Magnetic moments of Eu7Tl3C2 (Cmmm)

The starting structure is that of Ca7Tl3N2 (Cmmm), with Ca replaced by Eu, and N replaced by C.

VASP relaxed the atoms and the lattice in PBE+U, with PBE PAW potentials (C, Eu, Tl_d), a 520 eV cutoff, Gaussian smearing of 0.1 eV, U = 6 eV on Eu f and 5×5×5 k-points along the computed cell's own vectors. The spins are collinear and spin–orbit coupling is left out, so no moment has an orbital part. An atom's moment is the part within a sphere round it, so the atoms' moments needn't add up to the cell's. In a test, a search of spin orders like the one below ended with antiparallel spins for three in four known antiferromagnets, and with parallel ones for seven in eight ferromagnets.

Computing times, on virtual CPUs of a shared Intel Xeon server
Method | k-points | Work | Runs | Total CPU time
PBE+U (VASP) | 5×5×5 | 1 cell of 12 atoms, relaxed | 8 | 110 h
A total includes any relaxation, mostly from another method's geometry, and further runs for band edges, spin states, other properties or references, whose cells and meshes can differ.

The PBE+U formation energy is against the pure elements, each relaxed by the same method, and has no fitted corrections. In a test on known compounds, such values lay typically 0.05 eV per atom from measured enthalpies, and over 0.18 in one case of ten. It doesn't show whether the crystal is stable against other compounds.

Property | Method and value
Net spin moment of the 12-atom cell | PBE+U gives 50.98 μB
Formation energy | PBE+U gives 0.009 eV/atom
Volume | PBE+U gives 30.28 Å³ per atom

In PBE+U the state given has parallel spins, and no gap or one of under 0.1 eV. Its spins started with sizes of 7 μB on Eu. The crystal was first relaxed from a start with parallel spins, and one other pattern of signs was then tried at that geometry. The first state is the one given. The other had antiparallel spins that cancel, and lay 13 meV per atom of Eu above it. An order that wasn't tried may lie lower. The relaxation kept the symmetry of the atoms and their starting spins. Any distortions of under 0.02 Å were then averaged out.

The crystal is orthorhombic, Cmmm (No. 65), with a = 5.354 Å, b = 26.538 Å, c = 5.114 Å. These and the sites are of the conventional cell, and the computed one has 12 atoms.

Element | Site | Position | Spin moment in PBE+U (μB)
C | 4i | 0, 0.1050, 0 | −0.10
Eu | 4i | 0, 0.3979, 0 | 6.75
Eu | 4i | 0, 0.2017, 0 | 6.76
Eu | 2a | 0, 0, 0 | 6.77
Eu | 4j | 0, 0.0997, 1/2 | 6.73
Tl | 2c | 0, 1/2, 1/2 | 0.14
Tl | 4j | 0, 0.2950, 1/2 | 0.04